Relaxed structures: ScZnAlO4

In ScZnAlO4, every Al atom was replaced by Ga or In. Each began in the structure of ScZnAlO4, and the atoms and the lattice relaxed within its symmetry.

ScZnGaO4 (R3m), relaxed in PBEsol (ABINIT):
{"group": "R3m", "cell": {"a": 3.268, "c": 25.435}, "sites": [["Ga", "3a", 0, 0, 0.7861], ["O", "3a", 0, 0, 0.1185], ["O", "3a", 0, 0, 0.2977], ["O", "3a", 0, 0, 0.709], ["O", "3a", 0, 0, 0.8636], ["Sc", "3a", 0, 0, 0.0039], ["Zn", "3a", 0, 0, 0.2212]]}

ScZnInO4 (R3m), unstable to distortion according to a learned potential, relaxed in PBEsol (ABINIT):
{"group": "R3m", "cell": {"a": 3.437, "c": 25.826}, "sites": [["In", "3a", 0, 0, 0.2152], ["O", "3a", 0, 0, 0.1286], ["O", "3a", 0, 0, 0.2973], ["O", "3a", 0, 0, 0.7026], ["O", "3a", 0, 0, 0.8736], ["Sc", "3a", 0, 0, 0.0033], ["Zn", "3a", 0, 0, 0.7795]]}

ScZnGaO4 (R3m), held on the lattice of ScZnAlO4, relaxed in PBEsol (ABINIT):
{"group": "R3m", "cell": {"a": 3.212, "c": 25.201}, "sites": [["Ga", "3a", 0, 0, 0.7862], ["O", "3a", 0, 0, 0.1185], ["O", "3a", 0, 0, 0.2974], ["O", "3a", 0, 0, 0.7092], ["O", "3a", 0, 0, 0.8637], ["Sc", "3a", 0, 0, 0.0038], ["Zn", "3a", 0, 0, 0.2214]]}
